Cubic LuTi3H8 from first principles

LuTi3H8 was derived from LuH2 (Fm-3m) by replacing 75% of the Lu by Ti in an ordered pattern.

How was it computed?
VASP relaxed the cell in PBEsol, with PBE PAW potentials (H, Ti_sv, Lu), a 520 eV cutoff, Gaussian smearing of 0.1 eV. A copy was also relaxed with the machine-learned potential PET-OMAD-S.

Computing times, on virtual CPUs of a shared server
Method | k-points | One run
PBEsol (VASP) | 6×6×6 | 47 s on 1 CPU
PET-OMAD-S | n/a | 1 s on 1 CPU
One run is the wall time to compute the 12-atom cell from scratch, at fixed geometry with those k-points, plus any analysis of its bands, orbitals and charges, which differs between methods.

The thermal expansion is from quasi-harmonic theory to first order, for the perfect crystal. Against 85 measured crystals, PBEsol's mean coefficient was typically 8% off in insulators and 12% in metals, mostly too low, and one time in ten a quarter off or more. The phonons were computed in supercells, with k-meshes of their own and a smearing of 0.3 eV. The learned potential's expansion is only a rough guide: typically 10% off PBEsol's, and at times a third or more. A metal's electrons add a small part, which the learned potential leaves out. The heat capacity is that of harmonic phonons and any free electrons at the static lattice, with the work of expansion. Against 97 measured crystals, PBEsol's heat capacity was typically 1.5% off, and one time in ten 5% or more.

What does the calculation predict?
Property | PBEsol | PET-OMAD-S
Formation energy (eV/atom) | −0.595 | n/a
Volume per atom (Å³) | 7.70 | 7.67
Mean linear thermal expansion coefficient at 300 K (10⁻⁶/K) | 5.44 | 8.83
Heat capacity at constant pressure at 300 K (J/(K·mol of atoms)) | 9.8 | 9.8

It has no band gap in PBEsol, and the states at the Fermi level are mainly Ti d.

What is known of its stability?
At 0 K, PBEsol finds no imaginary vibration at the zone centre. Its PBEsol energy of mixing from LuH2 and TiH2 in the Fm-3m structure is +36 meV/atom.

Where are the atoms?
The crystal is cubic (Pm-3m). Its primitive cell in extended XYZ format, in Å:
12
Lattice="4.521 0 0 0 -4.521 0 0 0 -4.521" pbc="T T T"
H 1.059 -3.462 -3.319
H 1.059 -1.059 -1.202
H 3.462 -3.462 -1.202
H 3.462 -1.059 -3.319
H 3.462 -1.059 -1.202
H 3.462 -3.462 -3.319
H 1.059 -1.059 -3.319
H 1.059 -3.462 -1.202
Ti 0 0 0
Ti 0 -2.26 -2.26
Ti 2.26 0 -2.26
Lu 2.26 -2.26 0